Relaxed structures: CsPbBr3

Films of CsPbBr3 with (100) faces were cut to different thicknesses. Each has the bulk's composition, and bare surfaces. Indices refer to the conventional cell of the ordered crystal (Cmcm). The in-plane lattice was held at the bulk's, and all atoms relaxed.

The (100) surface of CsPbBr3 (Cmcm), 4.5 Å film, relaxed in HSE06:
20
Lattice="15.2868 0 0 0 11.5102 0 0 0 15.2259" pbc="T T F"
Br 2.127 0.003 6.14
Br 2.127 5.752 6.14
Br 13.16 5.758 6.14
Br 13.16 11.507 6.14
Br 7.635 2.878 6.485
Br 7.651 8.633 6.485
Pb 7.643 0 7.33
Pb 7.643 5.755 7.33
Cs 3.825 2.878 7.614
Cs 11.469 2.878 7.612
Cs 3.818 8.633 7.612
Cs 11.461 8.633 7.614
Pb 0 0 7.896
Pb 0 5.755 7.896
Br 15.279 2.878 8.741
Br 0.008 8.633 8.741
Br 9.771 0.003 9.085
Br 5.516 5.758 9.085
Br 9.771 5.752 9.085
Br 5.516 11.507 9.085

The (100) surface of CsPbBr3 (Cmcm), 4.5 Å film, relaxed in PBEsol:
20
Lattice="14.616 0 0 0 11.4581 0 0 0 15.2259" pbc="T T F"
Br 2.093 0.006 6.133
Br 2.093 5.723 6.133
Br 12.523 5.735 6.133
Br 12.523 11.452 6.133
Br 7.299 2.865 6.528
Br 7.317 8.594 6.528
Pb 7.308 0 7.323
Pb 7.308 5.729 7.323
Cs 3.654 2.865 7.625
Cs 10.962 2.865 7.601
Cs 3.654 8.594 7.601
Cs 10.962 8.594 7.625
Pb 0 0 7.903
Pb 0 5.729 7.903
Br 14.607 2.865 8.698
Br 0.009 8.594 8.698
Br 9.401 0.006 9.093
Br 5.215 5.735 9.093
Br 9.401 5.723 9.093
Br 5.215 11.452 9.093

The (100) surface of CsPbBr3 (Cmcm), 4.5 Å film, relaxed in r2SCAN:
20
Lattice="14.8509 0 0 0 11.6013 0 0 0 15.2259" pbc="T T F"
Br 2.088 0.007 6.13
Br 2.088 5.794 6.13
Br 12.763 5.807 6.13
Br 12.763 11.595 6.13
Br 7.416 2.9 6.561
Br 7.435 8.701 6.561
Pb 7.425 0 7.303
Pb 7.425 5.801 7.303
Cs 3.711 2.9 7.629
Cs 11.137 2.9 7.597
Cs 3.714 8.701 7.597
Cs 11.14 8.701 7.629
Pb 0 0 7.923
Pb 0 5.801 7.923
Br 14.842 2.9 8.665
Br 0.009 8.701 8.665
Br 9.514 0.007 9.096
Br 5.337 5.807 9.096
Br 9.514 5.794 9.096
Br 5.337 11.595 9.096

The (100) surface of CsPbBr3 (Cmcm), 6.7 Å film, relaxed in HSE06:
30
Lattice="15.2868 0 0 0 11.5102 0 0 0 17.4517" pbc="T T F"
Cs 14.78 2.878 5.337
Cs 0.507 8.633 5.337
Br 1.96 0.478 6.429
Br 6.887 2.878 6.386
Br 1.96 5.277 6.429
Br 13.327 6.233 6.429
Br 8.4 8.633 6.386
Br 13.327 11.032 6.429
Pb 7.643 0 6.7
Pb 7.643 5.755 6.7
Pb 0 0 8.726
Br 9.557 0.466 8.726
Cs 3.517 2.878 8.726
Br 14.369 2.878 8.726
Br 9.557 5.289 8.726
Pb 0 5.755 8.726
Br 5.73 6.221 8.726
Br 0.918 8.633 8.726
Cs 11.77 8.633 8.726
Br 5.73 11.045 8.726
Pb 7.643 0 10.752
Pb 7.643 5.755 10.752
Br 1.96 0.478 11.023
Br 1.96 5.277 11.023
Br 13.327 6.233 11.023
Br 13.327 11.032 11.023
Br 6.887 2.878 11.066
Br 8.4 8.633 11.066
Cs 14.78 2.878 12.115
Cs 0.507 8.633 12.115

The (100) surface of CsPbBr3 (Cmcm), 6.7 Å film, relaxed in PBEsol:
30
Lattice="14.616 0 0 0 11.4581 0 0 0 17.4517" pbc="T T F"
Cs 14.16 2.865 5.402
Cs 0.456 8.594 5.402
Br 1.938 0.455 6.454
Br 6.578 2.865 6.512
Br 1.938 5.274 6.454
Br 12.678 6.184 6.454
Br 8.038 8.594 6.512
Br 12.678 11.003 6.454
Pb 7.308 0 6.741
Pb 7.308 5.729 6.741
Pb 0 0 8.726
Br 9.246 0.443 8.726
Cs 3.388 2.865 8.726
Br 13.725 2.865 8.726
Br 9.246 5.286 8.726
Pb 0 5.729 8.726
Br 5.37 6.172 8.726
Br 0.891 8.594 8.726
Cs 11.228 8.594 8.726
Br 5.37 11.015 8.726
Pb 7.308 0 10.711
Pb 7.308 5.729 10.711
Br 6.578 2.865 10.94
Br 8.038 8.594 10.94
Br 1.938 0.455 10.998
Br 1.938 5.274 10.998
Br 12.678 6.184 10.998
Br 12.678 11.003 10.998
Cs 14.16 2.865 12.05
Cs 0.456 8.594 12.05

The (100) surface of CsPbBr3 (Cmcm), 6.7 Å film, relaxed in r2SCAN:
30
Lattice="14.8509 0 0 0 11.6013 0 0 0 17.4517" pbc="T T F"
Cs 14.368 2.9 5.333
Cs 0.483 8.701 5.333
Br 1.967 0.449 6.428
Br 1.967 5.352 6.428
Br 12.884 6.25 6.428
Br 12.884 11.152 6.428
Br 6.693 2.9 6.524
Br 8.158 8.701 6.524
Pb 7.425 0 6.713
Pb 7.425 5.801 6.713
Pb 0 0 8.726
Br 9.353 0.451 8.726
Cs 3.45 2.9 8.726
Br 14.02 2.9 8.726
Br 9.353 5.349 8.726
Pb 0 5.801 8.726
Br 5.498 6.252 8.726
Br 0.831 8.701 8.726
Cs 11.401 8.701 8.726
Br 5.498 11.15 8.726
Pb 7.425 0 10.739
Pb 7.425 5.801 10.739
Br 6.693 2.9 10.928
Br 8.158 8.701 10.928
Br 1.967 0.449 11.024
Br 1.967 5.352 11.024
Br 12.884 6.25 11.024
Br 12.884 11.152 11.024
Cs 14.368 2.9 12.119
Cs 0.483 8.701 12.119

The (100) surface of CsPbBr3 (Cmcm), 8.9 Å film, relaxed in HSE06:
40
Lattice="15.2868 0 0 0 11.5102 0 0 0 19.6776" pbc="T T F"
Br 6.997 2.878 6.108
Br 8.29 8.633 6.108
Br 2.041 0.424 6.406
Cs 11.83 2.878 6.398
Br 2.041 5.331 6.406
Br 13.246 6.179 6.406
Cs 3.457 8.633 6.398
Br 13.246 11.086 6.406
Pb 7.643 0 6.764
Pb 7.643 5.755 6.764
Pb 0 0 8.286
Cs 3.935 2.878 8.292
Pb 0 5.755 8.286
Cs 11.351 8.633 8.292
Br 9.682 0.535 8.566
Br 9.682 5.22 8.566
Br 5.605 6.29 8.566
Br 5.605 10.975 8.566
Br 14.39 2.878 8.793
Br 0.897 8.633 8.793
Br 6.746 2.878 10.885
Br 8.541 8.633 10.885
Br 2.039 0.535 11.111
Br 2.039 5.22 11.111
Br 13.248 6.29 11.111
Br 13.248 10.975 11.111
Pb 7.643 0 11.391
Cs 11.579 2.878 11.385
Pb 7.643 5.755 11.391
Cs 3.708 8.633 11.385
Pb 0 0 12.913
Pb 0 5.755 12.913
Br 9.684 0.424 13.271
Cs 4.187 2.878 13.279
Br 9.684 5.331 13.271
Br 5.602 6.179 13.271
Cs 11.1 8.633 13.279
Br 5.602 11.086 13.271
Br 14.641 2.878 13.569
Br 0.646 8.633 13.569

The (100) surface of CsPbBr3 (Cmcm), 8.9 Å film, relaxed in PBEsol:
40
Lattice="14.616 0 0 0 11.4581 0 0 0 19.6776" pbc="T T F"
Br 6.87 2.865 6.332
Br 7.746 8.594 6.332
Br 2.077 0.369 6.373
Br 2.077 5.36 6.373
Br 12.539 6.098 6.373
Br 12.539 11.089 6.373
Cs 11.173 2.865 6.559
Cs 3.443 8.594 6.559
Pb 7.308 0 7.025
Pb 7.308 5.729 7.025
Pb 0 0 8.23
Pb 0 5.729 8.23
Cs 3.684 2.865 8.323
Cs 10.932 8.594 8.323
Br 9.354 0.468 8.826
Br 13.837 2.865 8.812
Br 9.354 5.261 8.826
Br 5.262 6.197 8.826
Br 0.78 8.594 8.812
Br 5.262 10.99 8.826
Br 2.046 0.468 10.852
Br 6.529 2.865 10.865
Br 2.046 5.261 10.852
Br 12.57 6.197 10.852
Br 8.088 8.594 10.865
Br 12.57 10.99 10.852
Pb 7.308 0 11.448
Cs 10.992 2.865 11.355
Pb 7.308 5.729 11.448
Cs 3.624 8.594 11.355
Pb 0 0 12.652
Pb 0 5.729 12.652
Cs 3.865 2.865 13.119
Cs 10.751 8.594 13.119
Br 9.385 0.369 13.304
Br 14.178 2.865 13.346
Br 9.385 5.36 13.304
Br 5.231 6.098 13.304
Br 0.438 8.594 13.346
Br 5.231 11.089 13.304

The (100) surface of CsPbBr3 (Cmcm), 8.9 Å film, relaxed in r2SCAN:
40
Lattice="14.8509 0 0 0 11.6013 0 0 0 19.6776" pbc="T T F"
Br 2.086 0.393 6.32
Br 6.929 2.9 6.343
Br 2.086 5.407 6.32
Br 12.765 6.194 6.32
Br 7.922 8.701 6.343
Br 12.765 11.208 6.32
Cs 11.331 2.9 6.449
Cs 3.52 8.701 6.449
Pb 7.425 0 6.955
Pb 7.425 5.801 6.955
Pb 0 0 8.173
Pb 0 5.801 8.173
Cs 3.726 2.9 8.369
Cs 11.125 8.701 8.369
Br 14.056 2.9 8.729
Br 0.795 8.701 8.729
Br 9.473 0.49 8.763
Br 9.473 5.311 8.763
Br 5.378 6.29 8.763
Br 5.378 11.112 8.763
Br 2.048 0.49 10.914
Br 6.63 2.9 10.949
Br 2.048 5.311 10.914
Br 12.803 6.29 10.914
Br 8.221 8.701 10.949
Br 12.803 11.112 10.914
Cs 11.151 2.9 11.308
Cs 3.7 8.701 11.308
Pb 7.425 0 11.505
Pb 7.425 5.801 11.505
Pb 0 0 12.723
Pb 0 5.801 12.723
Cs 3.905 2.9 13.229
Cs 10.946 8.701 13.229
Br 14.354 2.9 13.335
Br 0.497 8.701 13.335
Br 9.511 0.393 13.357
Br 9.511 5.407 13.357
Br 5.34 6.194 13.357
Br 5.34 11.208 13.357
